Relaxed structures: TiTaCo3Ir

In TiTaCo3Ir, every Ti atom was replaced by Nb or W. Each began in the structure of TiTaCo3Ir, and the atoms and the lattice relaxed within its symmetry.

TiTaCo3Ir (R3m), spin-polarized, unstable to distortion according to a learned potential, relaxed in PBEsol (VASP):
{"group": "R3m", "cell": {"a": 4.7, "c": 12.099}, "sites": [["Co", "9b", 0.0005, 0.5003, 0.8764], ["Ir", "3a", 0, 0, 0.3756], ["Ta", "3a", 0, 0, 0.7524], ["Ti", "3a", 0, 0, 0.9927]]}

NbTaCo3Ir (R3m), spin-polarized, unstable to distortion according to a learned potential, relaxed in HSE12 (our DFT code) (doubtful):
{"group": "R3m", "cell": {"a": 4.718, "c": 13.296}, "sites": [["Co", "9b", 0.0003, 0.5001, 0.8749], ["Ir", "3a", 0, 0, 0.3751], ["Nb", "3a", 0, 0, 0.9847], ["Ta", "3a", 0, 0, 0.7653]]}

NbTaCo3Ir (R3m), spin-polarized, unstable to distortion according to a learned potential, relaxed in HSE06 (our DFT code) (doubtful):
{"group": "R3m", "cell": {"a": 4.732, "c": 13.096}, "sites": [["Co", "9b", 0.0002, 0.5001, 0.8748], ["Ir", "3a", 0, 0, 0.3748], ["Nb", "3a", 0, 0, 0.9876], ["Ta", "3a", 0, 0, 0.7631]]}

WTaCo3Ir (R3m), unstable to distortion according to a learned potential, relaxed in r2SCAN (our DFT code):
{"group": "R3m", "cell": {"a": 4.701, "c": 12.238}, "sites": [["Co", "9b", 0.1675, 0.335, 0.214], ["Ir", "3a", 0, 0, 0.3793], ["Ta", "3a", 0, 0, 0.7495], ["W", "3a", 0, 0, 0.979]]}

WTaCo3Ir (R3m), unstable to distortion according to a learned potential, relaxed in HSE12 (our DFT code):
{"group": "R3m", "cell": {"a": 4.644, "c": 12.572}, "sites": [["Co", "9b", 0.1692, 0.3384, 0.2159], ["Ir", "3a", 0, 0, 0.3799], ["Ta", "3a", 0, 0, 0.7511], ["W", "3a", 0, 0, 0.9712]]}

WTaCo3Ir (R3m), unstable to distortion according to a learned potential, relaxed in HSE06 (our DFT code):
{"group": "R3m", "cell": {"a": 4.661, "c": 12.47}, "sites": [["Co", "9b", 0.1689, 0.3378, 0.2164], ["Ir", "3a", 0, 0, 0.3807], ["Ta", "3a", 0, 0, 0.7491], ["W", "3a", 0, 0, 0.9712]]}
